Relaxed structures: GeSi3

In GeSi3, every Ge atom was replaced by C or Sn. Each began in the structure of GeSi3, and the atoms and the lattice relaxed within its symmetry.

GeSi3 (P3m1), relaxed in SCAN (GPAW):
{"group": "P3m1", "cell": {"a": 3.864, "c": 6.388}, "sites": [["Ge", "1a", 0, 0, 0.9366], ["Si", "1a", 0, 0, 0.5587], ["Si", "1c", "2/3", "1/3", 0.0673], ["Si", "1c", "2/3", "1/3", 0.4374]]}

CSi3 (P3m1), relaxed in WC (GPAW):
{"group": "P3m1", "cell": {"a": 3.372, "c": 5.906}, "sites": [["C", "1a", 0, 0, 0.9363], ["Si", "1a", 0, 0, 0.612], ["Si", "1c", "2/3", "1/3", 0.027], ["Si", "1c", "2/3", "1/3", 0.4247]]}

CSi3 (P3m1), relaxed in SCAN (GPAW):
{"group": "P3m1", "cell": {"a": 3.406, "c": 5.861}, "sites": [["C", "1a", 0, 0, 0.9349], ["Si", "1a", 0, 0, 0.6074], ["Si", "1c", "2/3", "1/3", 0.0289], ["Si", "1c", "2/3", "1/3", 0.4289]]}

SnSi3 (P3m1), relaxed in WC (GPAW):
{"group": "P3m1", "cell": {"a": 4.014, "c": 6.672}, "sites": [["Si", "1a", 0, 0, 0.5448], ["Si", "1c", "2/3", "1/3", 0.0838], ["Si", "1c", "2/3", "1/3", 0.4375], ["Sn", "1a", 0, 0, 0.9339]]}

SnSi3 (P3m1), held on the lattice of GeSi3, relaxed in WC (GPAW):
{"group": "P3m1", "cell": {"a": 3.87, "c": 6.391}, "sites": [["Si", "1a", 0, 0, 0.5418], ["Si", "1c", "2/3", "1/3", 0.0861], ["Si", "1c", "2/3", "1/3", 0.4415], ["Sn", "1a", 0, 0, 0.9306]]}

SnSi3 (P3m1), held on the lattice of GeSi3, relaxed in SCAN (GPAW):
{"group": "P3m1", "cell": {"a": 3.864, "c": 6.386}, "sites": [["Si", "1a", 0, 0, 0.5427], ["Si", "1c", "2/3", "1/3", 0.0855], ["Si", "1c", "2/3", "1/3", 0.4405], ["Sn", "1a", 0, 0, 0.9313]]}
